Relaxed structures: GaBCO

In GaBCO at 10 GPa, every C atom was replaced by Si or Ge. Each began in the structure of GaBCO, and the atoms and the lattice relaxed at 10 GPa within its symmetry.

GaBCO (P3m1), at 10 GPa, relaxed in PBEsol (VASP):
{"group": "P3m1", "cell": {"a": 2.839, "c": 4.894}, "sites": [["B", "1b", "1/3", "2/3", 0.4798], ["C", "1a", 0, 0, 0.4156], ["Ga", "1a", 0, 0, 0.0263], ["O", "1b", "1/3", "2/3", 0.8283]]}

GaBSiO (P3m1), at 10 GPa, relaxed in PBEsol (VASP):
{"group": "P3m1", "cell": {"a": 3.241, "c": 5.336}, "sites": [["B", "1b", "1/3", "2/3", 0.5329], ["Ga", "1a", 0, 0, 0.9744], ["O", "1b", "1/3", "2/3", 0.8305], ["Si", "1a", 0, 0, 0.4123]]}

GaBGeO (P3m1), at 10 GPa, relaxed in PBEsol (VASP):
{"group": "P3m1", "cell": {"a": 3.314, "c": 5.318}, "sites": [["B", "1b", "1/3", "2/3", 0.538], ["Ga", "1a", 0, 0, 0.9678], ["Ge", "1a", 0, 0, 0.4122], ["O", "1b", "1/3", "2/3", 0.832]]}
